Relaxed structures: Ga2Al3N5

Shear strain was applied to Ga2Al3N5 between [001] and [100]. The strain is the decrease of the right angle between them, in hundredths of a radian. Indices refer to the conventional cell of the ordered crystal (Imm2). On the cubic axes of the simpler crystal in which Al and Ga aren't told apart, [001] is of the type <100> and [100] is of the type <110>. Only the atoms relaxed in the strained cells.

Ga2Al3N5 (Imm2), relaxed in HSE06 (VASP):
{"group": "Imm2", "cell": {"a": 3.125, "b": 15.625, "c": 4.411}, "sites": [["Al", "2b", 0, 0.5, 0.9995], ["Al", "4d", 0, 0.2995, 0.0003], ["Ga", "4d", 0, 0.1009, 0.9999], ["N", "2a", 0, 0, 0.2592], ["N", "4d", 0, 0.2028, 0.2574], ["N", "4d", 0, 0.3999, 0.2381]]}

Ga2Al3N5 (Imm2), +2.25% shear strain between [001] and [100], relaxed in HSE06 (VASP):
{"group": "Cm", "cell": {"a": 5.349, "b": 15.625, "c": 3.125, "beta": 124.46}, "sites": [["Al", "2a", 0.4995, 0, 0.9978], ["Al", "4b", 0.0003, 0.2995, 0.9987], ["Ga", "4b", 0.5, 0.3991, 0.997], ["N", "2a", 0.2591, 0, 0.2618], ["N", "4b", 0.2381, 0.3999, 0.2397], ["N", "4b", 0.2573, 0.2028, 0.2598]]}

Ga2Al3N5 (Imm2), +2.25% shear strain between [001] and [100], relaxed in PBEsol (VASP):
{"group": "Cm", "cell": {"a": 5.357, "b": 15.655, "c": 3.132, "beta": 124.48}, "sites": [["Al", "2a", 0.4997, 0, 0.9978], ["Al", "4b", 0.0001, 0.2995, 0.9983], ["Ga", "4b", 0.0001, 0.1008, 0.997], ["N", "2a", 0.2589, 0, 0.2617], ["N", "4b", 0.2387, 0.3999, 0.2405], ["N", "4b", 0.2569, 0.2026, 0.2596]]}

Ga2Al3N5 (Imm2), +2.25% shear strain between [001] and [100], relaxed in r2SCAN (VASP):
{"group": "Cm", "cell": {"a": 5.355, "b": 15.642, "c": 3.129, "beta": 124.45}, "sites": [["Al", "2a", 0.4996, 0, 0.9979], ["Al", "4b", 0.0001, 0.2995, 0.9984], ["Ga", "4b", 0.0001, 0.1009, 0.9972], ["N", "2a", 0.2602, 0, 0.263], ["N", "4b", 0.237, 0.3999, 0.2386], ["N", "4b", 0.2579, 0.2031, 0.2603]]}

Ga2Al3N5 (Imm2), +4.5% shear strain between [001] and [100], relaxed in HSE06 (VASP):
{"group": "Cm", "cell": {"a": 5.292, "b": 15.625, "c": 3.126, "beta": 123.59}, "sites": [["Al", "2a", 0.0003, 0.5, 0.0039], ["Al", "4b", 0.4995, 0.2005, 0.0028], ["Ga", "4b", 0.4998, 0.3992, 0.0059], ["N", "2a", 0.2411, 0.5, 0.7357], ["N", "4b", 0.2429, 0.2972, 0.7378], ["N", "4b", 0.2621, 0.1001, 0.7588]]}

Ga2Al3N5 (Imm2), +4.5% shear strain between [001] and [100], relaxed in PBEsol (VASP):
{"group": "Cm", "cell": {"a": 5.299, "b": 15.655, "c": 3.133, "beta": 123.62}, "sites": [["Al", "2a", 0.0002, 0.5, 0.004], ["Al", "4b", 0.4998, 0.2005, 0.0034], ["Ga", "4b", 0.4997, 0.3992, 0.0059], ["N", "2a", 0.2413, 0.5, 0.7357], ["N", "4b", 0.2432, 0.2974, 0.7379], ["N", "4b", 0.2615, 0.1001, 0.7579]]}

Ga2Al3N5 (Imm2), +4.5% shear strain between [001] and [100], relaxed in r2SCAN (VASP):
{"group": "Cm", "cell": {"a": 5.297, "b": 15.642, "c": 3.129, "beta": 123.59}, "sites": [["Al", "2a", 0.4997, 0, 0.9963], ["Al", "4b", 0.0003, 0.2995, 0.9971], ["Ga", "4b", 0.0003, 0.1009, 0.9941], ["N", "2a", 0.26, 0, 0.2656], ["N", "4b", 0.2368, 0.3999, 0.24], ["N", "4b", 0.2577, 0.2031, 0.2628]]}

Ga2Al3N5 (Imm2), +6.75% shear strain between [001] and [100], relaxed in HSE06 (VASP):
{"group": "Cm", "cell": {"a": 5.234, "b": 15.625, "c": 3.127, "beta": 122.72}, "sites": [["Al", "2a", 0.0001, 0.5, 0.0054], ["Al", "4b", 0.4992, 0.2005, 0.0041], ["Ga", "4b", 0.4995, 0.3992, 0.0086], ["N", "2a", 0.2414, 0.5, 0.7334], ["N", "4b", 0.2432, 0.2972, 0.7356], ["N", "4b", 0.2624, 0.1001, 0.7574]]}

Ga2Al3N5 (Imm2), +6.75% shear strain between [001] and [100], relaxed in PBEsol (VASP):
{"group": "Cm", "cell": {"a": 5.242, "b": 15.655, "c": 3.134, "beta": 122.75}, "sites": [["Al", "2a", 0.5, 0, 0.0057], ["Al", "4b", 0.4995, 0.2005, 0.0049], ["Ga", "4b", 0.4994, 0.3992, 0.0087], ["N", "2a", 0.2416, 0.5, 0.7332], ["N", "4b", 0.2435, 0.2974, 0.7356], ["N", "4b", 0.2618, 0.1001, 0.7564]]}

Ga2Al3N5 (Imm2), +6.75% shear strain between [001] and [100], relaxed in r2SCAN (VASP):
{"group": "Cm", "cell": {"a": 5.24, "b": 15.642, "c": 3.13, "beta": 122.72}, "sites": [["Al", "2a", 0.5, 0, 0.9948], ["Al", "4b", 0.0006, 0.2995, 0.9958], ["Ga", "4b", 0.0006, 0.1009, 0.9913], ["N", "2a", 0.2597, 0, 0.2681], ["N", "4b", 0.2365, 0.3999, 0.2413], ["N", "4b", 0.2574, 0.203, 0.2651]]}
